Tetragonal AgScSe2 from first principles

This crystal was modelled from AgBiSe2 (P4/mmm) by replacing Bi by Sc, then relaxing it anew from a structure of space group I41/amd.

The geometry is from PBE (GPAW, 500 eV cutoff) under symmetry constraints. Values from the machine-learned potential MACE-MPA-0 follow a separate relaxation.

Computing times, on virtual CPUs of a shared server
Method | k-points | One run
PBE (GPAW) | 6×6×6 | 4.1 min on 2 CPUs
MACE-MPA-0 | n/a | under 1 s on 1 CPU
One run is the wall time to compute the 8-atom cell from scratch, at fixed geometry with those k-points, plus any analysis of its bands, orbitals and charges, which differs between methods.

A machine-learned potential finds that this structure, once disturbed, distorts and gains at least 15 meV per atom.

The crystal is tetragonal (I41/amd). Its primitive cell in JSON:
{"lattice_angstrom": [[-2.7408, 2.7408, 6.0427], [2.7408, -2.7408, 6.0427], [2.7408, 2.7408, -6.0427]], "species": ["Se", "Se", "Se", "Se", "Ag", "Ag", "Sc", "Sc"], "fractional": [[0.7764, 0.7764, 0.0], [0.2236, 0.2236, 0.0], [0.9736, 0.4736, 0.5], [0.5264, 0.0264, 0.5], [0.5, 0.5, 0.0], [0.25, 0.75, 0.5], [0.0, 0.0, 0.0], [0.75, 0.25, 0.5]]}

Sc has 6 Se at 2.70 to 2.76 Å; Ag has 4 Se at 2.76 Å.

Method | Band gap (eV) | Formation energy (eV/atom) | Volume per atom (Å³)
PBE | 0.27 | −1.028 | 22.70
MACE-MPA-0 | n/a | −1.051 | 22.78

At 0 K, MACE-MPA-0 finds it unstable, with imaginary vibration at the zone centre (down to 32i cm⁻¹). In PBE another structure, of space group R-3m, lies 18 meV/atom lower.